Relaxed structures: LuTaO4

In LuTaO4, every Lu atom was replaced by Sc, Y or La. Each began in the structure of LuTaO4, and the atoms and the lattice relaxed within its symmetry.

LuTaO4 (P-4m2), unstable to distortion according to a learned potential, relaxed in r2SCAN (VASP):
{"group": "P-4m2", "cell": {"a": 3.55, "c": 5.328}, "sites": [["Lu", "1a", 0, 0, 0], ["O", "2g", 0, 0.5, 0.3229], ["O", "2g", 0, 0.5, 0.7742], ["Ta", "1c", 0.5, 0.5, 0.5]]}

LuTaO4 (P-4m2), unstable to distortion according to a learned potential, relaxed in LAK (VASP):
{"group": "P-4m2", "cell": {"a": 3.573, "c": 5.377}, "sites": [["Lu", "1a", 0, 0, 0], ["O", "2g", 0, 0.5, 0.3254], ["O", "2g", 0, 0.5, 0.776], ["Ta", "1c", 0.5, 0.5, 0.5]]}

ScTaO4 (P-4m2), unstable to distortion according to a learned potential, relaxed in LAK (VASP):
{"group": "P-4m2", "cell": {"a": 3.52, "c": 5.252}, "sites": [["O", "2g", 0, 0.5, 0.3254], ["O", "2g", 0, 0.5, 0.7936], ["Sc", "1a", 0, 0, 0], ["Ta", "1c", 0.5, 0.5, 0.5]]}

LaTaO4 (P-4m2), unstable to distortion according to a learned potential, relaxed in r2SCAN (VASP):
{"group": "P-4m2", "cell": {"a": 3.616, "c": 5.756}, "sites": [["La", "1a", 0, 0, 0], ["O", "2g", 0, 0.5, 0.3406], ["O", "2g", 0, 0.5, 0.7557], ["Ta", "1c", 0.5, 0.5, 0.5]]}

LaTaO4 (P-4m2), unstable to distortion according to a learned potential, relaxed in LAK (VASP):
{"group": "P-4m2", "cell": {"a": 3.642, "c": 5.857}, "sites": [["La", "1a", 0, 0, 0], ["O", "2g", 0, 0.5, 0.3472], ["O", "2g", 0, 0.5, 0.7604], ["Ta", "1c", 0.5, 0.5, 0.5]]}

LaTaO4 (P-4m2), held on the lattice of LuTaO4, relaxed in r2SCAN (VASP):
{"group": "P-4m2", "cell": {"a": 3.55, "c": 5.328}, "sites": [["La", "1a", 0, 0, 0], ["O", "2g", 0, 0.5, 0.2849], ["O", "2g", 0, 0.5, 0.7126], ["Ta", "1c", 0.5, 0.5, 0.5]]}
